Computed properties of BaGaSbF (P4/nmm)

The starting structure is a calculated one from the Alexandria database (agm005203160).

How was it computed?
Structure relaxed by r2SCAN in our DFT code. Relaxed separately: PBEsol (our DFT code) and the machine-learned potential PET-MAD-S 1.6.

Computing times, on virtual CPUs of a shared AMD EPYC server
Method | k-points | One run
r2SCAN (our DFT code) | 7×7×4 | 53 s on 1 CPU
r2SCAN (VASP) | 7×7×4 | not given
PBEsol (our DFT code) | 7×7×4 | 28 s on 1 CPU
TM (VASP) | 7×7×4 | not given
r2SCAN+D3(BJ)-ATM+SOC (our DFT code) | 7×7×4 | 60 s on 2 CPUs
HSE06 (VASP) | 6×6×4 | not given
PET-MAD-S 1.6 | n/a | under 1 s on 1 CPU
One run is the wall time to compute the 8-atom cell from scratch, at fixed geometry with those k-points, plus any analysis of its bands, orbitals and charges, which differs between methods. HSE06 (VASP) takes its exact exchange from every second k-point along each axis.

The density of states is a broadened average over interpolated bands, and can be 20% or more from the value at the Fermi level itself.

Where are the atoms?
The crystal is tetragonal (P4/nmm). Its primitive cell in extended XYZ format, in Å:
8
Lattice="4.8621 0 0 0 4.8621 0 0 0 8.4182" pbc="T T T"
F 0 0 4.209
F 2.431 2.431 4.209
Ga 0 0 0
Ga 2.431 2.431 0
Sb 2.431 0 7.062
Sb 0 2.431 1.356
Ba 2.431 0 3.005
Ba 0 2.431 5.414

What does the calculation predict?
Property | r2SCAN | PBEsol | PET-MAD-S 1.6
Formation energy (eV/atom) | −1.915 | −1.753 | −1.927
Volume per atom (Å³) | 24.88 | 23.92 | 24.84
Density of states at E_F (states/eV per atom) | 0.18 | 0.19 | n/a
Highest phonon at Γ (cm⁻¹) | n/a | 202 | 212

It has no band gap in r2SCAN. It has none in HSE06 either.

What is known of its stability?
At 0 K, PBEsol finds it unstable against strain.